Crystal record: NaNiTi2F11 (C2/m)

The starting structure is that of NaMnZr2F11 (C2/m), with Mn replaced by Ni, and Zr replaced by Ti.

VASP relaxed the atoms and the lattice in PBE+U, with PBE PAW potentials (F, Na_pv, Ti_pv, Ni_pv), a 520 eV cutoff, Gaussian smearing of 0.05 eV, U = 6.2 eV on Ni d and 5×5×4 k-points along the computed cell's own vectors. r2SCAN was run once at that geometry, with no U, from the same starting spins. The spins are collinear and spin–orbit coupling is left out, so no moment has an orbital part. An atom's moment is the part within a sphere round it, so the atoms' moments needn't add up to the cell's. In a test, such moments on V to Ni lay typically 0.2 to 0.4 μB from measured ordered moments.

Computing times, on virtual CPUs of a shared Intel Xeon server
Method | k-points | Work | Runs | Total CPU time
PBE+U (VASP) | 5×5×4 | 1 cell of 15 atoms, relaxed | 2 | 46 min
r2SCAN (VASP) | 5×5×4 | 1 cell of 15 atoms, fixed geometry | 1 | 57 min
A total includes any relaxation, mostly from another method's geometry, and further runs for band edges, spin states, other properties or references, whose cells and meshes can differ.

The PBE+U formation energy is against the pure elements, each relaxed by the same method but with no U on Ni. It includes the fitted corrections of Wang et al. (2021) that the Materials Project uses: −0.462 eV for each F and −2.541 eV for each Ni. In a test on known compounds, such values lay typically 0.05 eV per atom from measured enthalpies, and over 0.18 in one case of ten. It doesn't show whether the crystal is stable against other compounds.

Net spin moment of the 15-atom cell: PBE+U gives 2.00 μB, r2SCAN gives 2.00 μB
Formation energy: PBE+U gives −3.357 eV/atom
Volume: PBE+U gives 13.00 Å³ per atom

In PBE+U the state given has parallel spins, and a gap at the computed k-points. Its spins started with sizes of 0.6 μB on Ti and 3 μB on Ni. The crystal was relaxed from a start with parallel spins. No other order was tried, so the true one is left open. The relaxation kept the symmetry of the atoms and their starting spins. Any distortions of under 0.02 Å were then averaged out.

The crystal is monoclinic (C2/m). Its 15-atom cell in JSON:
{"lattice_angstrom": [[4.4242, -3.2892, 0.0314], [4.4242, 3.2892, 0.0314], [-3.2502, 0.0, 6.6782]], "species": ["F", "F", "F", "F", "F", "F", "F", "F", "F", "F", "F", "Na", "Ti", "Ti", "Ni"], "fractional": [[0.806, 0.2273, 0.308], [0.7727, 0.194, 0.692], [0.194, 0.7727, 0.692], [0.2273, 0.806, 0.308], [0.5, 0.5, 0.5], [0.333, 0.667, 0.0], [0.667, 0.333, 0.0], [0.2553, 0.2553, 0.6526], [0.7447, 0.7447, 0.3474], [0.2804, 0.2804, 0.1179], [0.7196, 0.7196, 0.8821], [0.0, 0.0, 0.0], [0.5075, 0.5075, 0.2369], [0.4925, 0.4925, 0.7631], [0.0, 0.0, 0.5]]}

Spin moments in μB, in the same order of atoms:
PBE+U: 0.02 0.02 0.02 0.02 0.00 0.00 0.00 0.02 0.02 0.00 0.00 0.00 0.02 0.02 1.86
r2SCAN: 0.03 0.03 0.03 0.03 0.00 0.00 0.00 0.02 0.02 0.00 0.00 0.00 0.02 0.02 1.78